Monoclinic Ba2Ir2BGe2 from first principles

The starting structure is a calculated one from the Alexandria database (agm004544255).

How was it computed?
Our DFT code relaxed the cell in r2SCAN, with our DFT code's soft PAW datasets, plane waves to 500 eV, Gaussian smearing of 0.1 eV. That geometry also served for the hybrid HSE06 (our DFT code). A copy was also relaxed with PBEsol (our DFT code) and the machine-learned potential PET-OMAD-S.

Computing times, on virtual CPUs of a shared AMD EPYC server
Method | k-points | One run
r2SCAN (our DFT code) | 9×9×6 | 2.1 min on 2 CPUs
r2SCAN (VASP) | 9×9×6 | not given
PBEsol (our DFT code) | 9×9×6 | 1.7 min on 1 CPU
r2SCAN+SOC (our DFT code) | 9×9×6 | 1.8 min on 4 CPUs
r2SCAN-L (VASP) | 9×9×6 | not given
HSE06 (our DFT code) | 9×9×6 | 2.5 min on 12 CPUs
HSE12s (our DFT code) | 9×9×6 | 1.8 min on 12 CPUs
PET-OMAD-S | n/a | under 1 s on 1 CPU
One run is the wall time to compute the 7-atom cell from scratch, at fixed geometry with those k-points, plus any analysis of its bands, orbitals and charges, which differs between methods.

HSE06 tends to make a metal's bands too wide and its moments too large, so a GGA is often nearer to measurement. The density of states is a broadened average over interpolated bands, and can be 20% or more from the value at the Fermi level itself.

What does the calculation predict?
Property | r2SCAN | HSE06 | PBEsol | PET-OMAD-S
Formation energy (eV/atom) | −0.718 | n/a | −0.608 | −0.589
Volume per atom (Å³) | 23.49 | n/a | 22.61 | 22.52
Bulk modulus (GPa) | n/a | n/a | 63 | 55
Density of states at E_F (states/eV per atom) | 0.34 | 0.27 | 0.39 | n/a
Shear modulus (GPa) | n/a | n/a | 31 | 30
Debye temperature from elasticity (K) | n/a | n/a | 224 | 219
Highest phonon at Γ (cm⁻¹) | n/a | n/a | 868 | 856

It has no band gap in r2SCAN. It has none in HSE06 or HSE12s either.

What is known of its stability?
At 0 K, PBEsol finds no imaginary vibration at the zone centre.

Where are the atoms?
The crystal is monoclinic (C2/m). Its primitive cell in POSCAR format:
Ba2Ir2BGe2
1.0
5.9342 -2.1636 0.0089
5.9342 2.1636 0.0089
-4.5749 0 6.3954
B Ge Ba Ir
1 2 2 2
Direct
0 0 0
0.2036 0.2036 0.77
0.7964 0.7964 0.23
0.4406 0.4406 0.6801
0.5594 0.5594 0.3199
0.1852 0.1852 0.0663
0.8148 0.8148 0.9337